Relaxed structures: BaZrO3

Biaxial strain was applied to BaZrO3 in the (001) plane. Positive strain is tensile. The atoms and the rest of the lattice relaxed, so that the only stress is the imposed one.

BaZrO3 (I4/mcm), relaxed in r2SCAN-L (VASP):
{"group": "I4/mcm", "cell": {"a": 5.944, "c": 8.421}, "sites": [["Ba", "4b", 0, 0.5, 0.25], ["O", "4a", 0, 0, 0.25], ["O", "8h", 0.2354, 0.2646, 0.5], ["Zr", "4c", 0, 0, 0]]}

BaZrO3 (I4/mcm), -3% biaxial strain in the (001) plane, relaxed in PBEsol (our DFT code):
{"group": "I4/mcm", "cell": {"a": 5.72, "c": 8.55}, "sites": [["Ba", "4b", 0, 0.5, 0.25], ["O", "4a", 0, 0, 0.25], ["O", "8h", 0.207, 0.293, 0.5], ["Zr", "4c", 0, 0, 0]]}

BaZrO3 (I4/mcm), -3% biaxial strain in the (001) plane, relaxed in rVV10 (Quantum ESPRESSO):
{"group": "I4/mcm", "cell": {"a": 5.813, "c": 8.673}, "sites": [["Ba", "4b", 0, 0.5, 0.25], ["O", "4a", 0, 0, 0.25], ["O", "8h", 0.2131, 0.2869, 0.5], ["Zr", "4c", 0, 0, 0]]}

BaZrO3 (I4/mcm), -3% biaxial strain in the (001) plane, relaxed in r2SCAN (our DFT code) (doubtful):
{"group": "I4/mcm", "cell": {"a": 5.767, "c": 8.586}, "sites": [["Ba", "4b", 0, 0.5, 0.25], ["O", "4a", 0, 0, 0.25], ["O", "8h", 0.2143, 0.2857, 0.5], ["Zr", "4c", 0, 0, 0]]}

BaZrO3 (I4/mcm), -3% biaxial strain in the (001) plane, relaxed in r2SCAN-L (VASP):
{"group": "I4/mcm", "cell": {"a": 5.764, "c": 8.599}, "sites": [["Ba", "4b", 0, 0.5, 0.25], ["O", "4a", 0, 0, 0.25], ["O", "8h", 0.2115, 0.2885, 0.5], ["Zr", "4c", 0, 0, 0]]}

BaZrO3 (I4/mcm), -1.5% biaxial strain in the (001) plane, relaxed in PBEsol (our DFT code):
{"group": "I4/mcm", "cell": {"a": 5.809, "c": 8.459}, "sites": [["Ba", "4b", 0, 0.5, 0.25], ["O", "4a", 0, 0, 0.25], ["O", "8h", 0.2161, 0.2839, 0.5], ["Zr", "4c", 0, 0, 0]]}

BaZrO3 (I4/mcm), -1.5% biaxial strain in the (001) plane, relaxed in rVV10 (Quantum ESPRESSO):
{"group": "I4/mcm", "cell": {"a": 5.903, "c": 8.575}, "sites": [["Ba", "4b", 0, 0.5, 0.25], ["O", "4a", 0, 0, 0.25], ["O", "8h", 0.2233, 0.2767, 0.5], ["Zr", "4c", 0, 0, 0]]}

BaZrO3 (I4/mcm), -1.5% biaxial strain in the (001) plane, relaxed in r2SCAN (our DFT code) (doubtful):
{"group": "I4/mcm", "cell": {"a": 5.856, "c": 8.493}, "sites": [["Ba", "4b", 0, 0.5, 0.25], ["O", "4a", 0, 0, 0.25], ["O", "8h", 0.2253, 0.2747, 0.5], ["Zr", "4c", 0, 0, 0]]}

BaZrO3 (I4/mcm), -1.5% biaxial strain in the (001) plane, relaxed in r2SCAN-L (VASP):
{"group": "I4/mcm", "cell": {"a": 5.853, "c": 8.505}, "sites": [["Ba", "4b", 0, 0.5, 0.25], ["O", "4a", 0, 0, 0.25], ["O", "8h", 0.2215, 0.2785, 0.5], ["Zr", "4c", 0, 0, 0]]}

BaZrO3 (I4/mcm), +1.5% biaxial strain in the (001) plane, relaxed in PBEsol (our DFT code):
{"group": "I4/mcm", "cell": {"a": 5.986, "c": 8.312}, "sites": [["Ba", "4b", 0, 0.5, 0.25], ["O", "4a", 0, 0, 0.25], ["O", "8h", 0.2387, 0.2613, 0.5], ["Zr", "4c", 0, 0, 0]]}

BaZrO3 (I4/mcm), +3% biaxial strain in the (001) plane, relaxed in PBEsol (our DFT code):
{"group": "I4/mcm", "cell": {"a": 6.074, "c": 8.254}, "sites": [["Ba", "4b", 0, 0.5, 0.25], ["O", "4a", 0, 0, 0.25], ["O", "8h", 0.2475, 0.2525, 0.5], ["Zr", "4c", 0, 0, 0]]}

BaZrO3 (I4/mcm), +3% biaxial strain in the (001) plane, relaxed in rVV10 (Quantum ESPRESSO):
{"group": "P4/mmm", "cell": {"a": 4.365, "c": 4.179}, "sites": [["Ba", "1d", 0.5, 0.5, 0.5], ["O", "1b", 0, 0, 0.5], ["O", "2f", 0, 0.5, 0], ["Zr", "1a", 0, 0, 0]]}

BaZrO3 (I4/mcm), +3% biaxial strain in the (001) plane, relaxed in r2SCAN (our DFT code) (doubtful):
{"group": "P4/mmm", "cell": {"a": 4.33, "c": 4.144}, "sites": [["Ba", "1d", 0.5, 0.5, 0.5], ["O", "1b", 0, 0, 0.5], ["O", "2f", 0, 0.5, 0], ["Zr", "1a", 0, 0, 0]]}

BaZrO3 (I4/mcm), +3% biaxial strain in the (001) plane, relaxed in r2SCAN-L (VASP):
{"group": "I4/mcm", "cell": {"a": 6.121, "c": 8.296}, "sites": [["Ba", "4b", 0, 0.5, 0.25], ["O", "4a", 0, 0, 0.25], ["O", "8h", 0.2499, 0.2501, 0.5], ["Zr", "4c", 0, 0, 0]]}

BaZrO3 (I4/mcm), +3% biaxial strain in the (001) plane, other dimensions held, relaxed in PBEsol (our DFT code):
{"group": "I4/mcm", "cell": {"a": 6.074, "c": 8.38}, "sites": [["Ba", "4b", 0, 0.5, 0.25], ["O", "4a", 0, 0, 0.25], ["O", "8h", 0.2467, 0.2533, 0.5], ["Zr", "4c", 0, 0, 0]]}

BaZrO3 (I4/mcm), +3% biaxial strain in the (001) plane, other dimensions held, relaxed in rVV10 (Quantum ESPRESSO):
{"group": "I4/mcm", "cell": {"a": 6.172, "c": 8.489}, "sites": [["Ba", "4b", 0, 0.5, 0.25], ["O", "4a", 0, 0, 0.25], ["O", "8h", 0.249, 0.251, 0.5], ["Zr", "4c", 0, 0, 0]]}

BaZrO3 (I4/mcm), +3% biaxial strain in the (001) plane, other dimensions held, relaxed in r2SCAN (our DFT code) (doubtful):
{"group": "P4/mmm", "cell": {"a": 4.33, "c": 4.206}, "sites": [["Ba", "1d", 0.5, 0.5, 0.5], ["O", "1b", 0, 0, 0.5], ["O", "2f", 0, 0.5, 0], ["Zr", "1a", 0, 0, 0]]}

BaZrO3 (I4/mcm), +3% biaxial strain in the (001) plane, other dimensions held, relaxed in r2SCAN-L (VASP):
{"group": "I4/mcm", "cell": {"a": 6.121, "c": 8.424}, "sites": [["Ba", "4b", 0, 0.5, 0.25], ["O", "4a", 0, 0, 0.25], ["O", "8h", 0.2496, 0.2504, 0.5], ["Zr", "4c", 0, 0, 0]]}
